Relaxed structures: CaCdC2O6

In CaCdC2O6, every Cd atom was replaced by Mg or Zn. Each began in the structure of CaCdC2O6, and the atoms and the lattice relaxed within its symmetry.

CaMgC2O6 (R-3), held on the lattice of CaCdC2O6, relaxed in PBEsol (VASP):
{"group": "R-3", "cell": {"a": 4.987, "c": 16.489}, "sites": [["C", "6c", 0, 0, 0.2578], ["Ca", "3b", 0, 0, 0.5], ["Mg", "3a", 0, 0, 0], ["O", "18f", 0.0328, 0.2759, 0.7433]]}
